Relaxed structures: Mg4Au3Ga

In Mg4Au3Ga, one Ga atom in 4 was replaced by Si, Zn or Sn. All runs used one cell of 32 atoms, in which the atoms and the lattice relaxed.

Mg4Au3Ga (P4/mmm), relaxed in r2SCAN:
{"group": "P4/mmm", "cell": {"a": 3.258, "c": 13.425}, "sites": [["Au", "1c", 0.5, 0.5, 0], ["Au", "2h", 0.5, 0.5, 0.2455], ["Ga", "1d", 0.5, 0.5, 0.5], ["Mg", "2g", 0, 0, 0.1223], ["Mg", "2g", 0, 0, 0.3644]]}

Mg4Au3Ga (P4/mmm), relaxed in PBEsol:
{"group": "P4/mmm", "cell": {"a": 3.248, "c": 13.386}, "sites": [["Au", "1c", 0.5, 0.5, 0], ["Au", "2h", 0.5, 0.5, 0.2449], ["Ga", "1d", 0.5, 0.5, 0.5], ["Mg", "2g", 0, 0, 0.122], ["Mg", "2g", 0, 0, 0.3639]]}

Si substituting for Ga in Mg4Au3Ga (P4/mmm), 1 in 4, relaxed in r2SCAN:
{"group": "I4/mmm", "cell": {"a": 6.549, "c": 26.422}, "sites": [["Au", "4d", 0, 0.5, 0.25], ["Au", "4e", 0, 0, 0.1244], ["Au", "4e", 0, 0, 0.2505], ["Au", "4e", 0, 0, 0.3724], ["Au", "8g", 0, 0.5, 0.1251], ["Ga", "2a", 0, 0, 0], ["Ga", "4c", 0, 0.5, 0], ["Mg", "16m", 0.2481, 0.2481, 0.4346], ["Mg", "16m", 0.2485, 0.2485, 0.188], ["Si", "2b", 0, 0, 0.5]]}

Si substituting for Ga in Mg4Au3Ga (P4/mmm), 1 in 4, relaxed in PBEsol:
{"group": "I4/mmm", "cell": {"a": 6.531, "c": 26.323}, "sites": [["Au", "4d", 0, 0.5, 0.25], ["Au", "4e", 0, 0, 0.1247], ["Au", "4e", 0, 0, 0.2506], ["Au", "4e", 0, 0, 0.3724], ["Au", "8g", 0, 0.5, 0.1255], ["Ga", "2a", 0, 0, 0], ["Ga", "4c", 0, 0.5, 0], ["Mg", "16m", 0.248, 0.248, 0.4343], ["Mg", "16m", 0.2485, 0.2485, 0.1881], ["Si", "2b", 0, 0, 0.5]]}

Zn substituting for Ga in Mg4Au3Ga (P4/mmm), 1 in 4, relaxed in r2SCAN:
{"group": "I4/mmm", "cell": {"a": 6.52, "c": 26.65}, "sites": [["Au", "4d", 0, 0.5, 0.25], ["Au", "4e", 0, 0, 0.1257], ["Au", "4e", 0, 0, 0.2501], ["Au", "4e", 0, 0, 0.3744], ["Au", "8g", 0, 0.5, 0.1264], ["Ga", "2a", 0, 0, 0], ["Ga", "4c", 0, 0.5, 0], ["Mg", "16m", 0.2489, 0.2489, 0.4337], ["Mg", "16m", 0.2498, 0.2498, 0.1884], ["Zn", "2b", 0, 0, 0.5]]}

Zn substituting for Ga in Mg4Au3Ga (P4/mmm), 1 in 4, relaxed in PBEsol:
{"group": "I4/mmm", "cell": {"a": 6.499, "c": 26.557}, "sites": [["Au", "4d", 0, 0.5, 0.25], ["Au", "4e", 0, 0, 0.1257], ["Au", "4e", 0, 0, 0.2503], ["Au", "4e", 0, 0, 0.3738], ["Au", "8g", 0, 0.5, 0.1265], ["Ga", "2a", 0, 0, 0], ["Ga", "4c", 0, 0.5, 0], ["Mg", "16m", 0.2485, 0.2485, 0.4336], ["Mg", "16m", 0.2495, 0.2495, 0.1884], ["Zn", "2b", 0, 0, 0.5]]}

Sn substituting for Ga in Mg4Au3Ga (P4/mmm), 1 in 4, relaxed in r2SCAN:
{"group": "I4/mmm", "cell": {"a": 6.489, "c": 27.615}, "sites": [["Au", "4d", 0, 0.5, 0.25], ["Au", "4e", 0, 0, 0.1326], ["Au", "4e", 0, 0, 0.2487], ["Au", "4e", 0, 0, 0.3713], ["Au", "8g", 0, 0.5, 0.1299], ["Ga", "2a", 0, 0, 0], ["Ga", "4c", 0, 0.5, 0], ["Mg", "16m", 0.2441, 0.2441, 0.0715], ["Mg", "16m", 0.2474, 0.2474, 0.3098], ["Sn", "2b", 0, 0, 0.5]]}

Sn substituting for Ga in Mg4Au3Ga (P4/mmm), 1 in 4, relaxed in PBEsol:
{"group": "I4/mmm", "cell": {"a": 6.465, "c": 27.557}, "sites": [["Au", "4d", 0, 0.5, 0.25], ["Au", "4e", 0, 0, 0.1329], ["Au", "4e", 0, 0, 0.2485], ["Au", "4e", 0, 0, 0.3714], ["Au", "8g", 0, 0.5, 0.1301], ["Ga", "2a", 0, 0, 0], ["Ga", "4c", 0, 0.5, 0], ["Mg", "16m", 0.2442, 0.2442, 0.0716], ["Mg", "16m", 0.2471, 0.2471, 0.3097], ["Sn", "2b", 0, 0, 0.5]]}
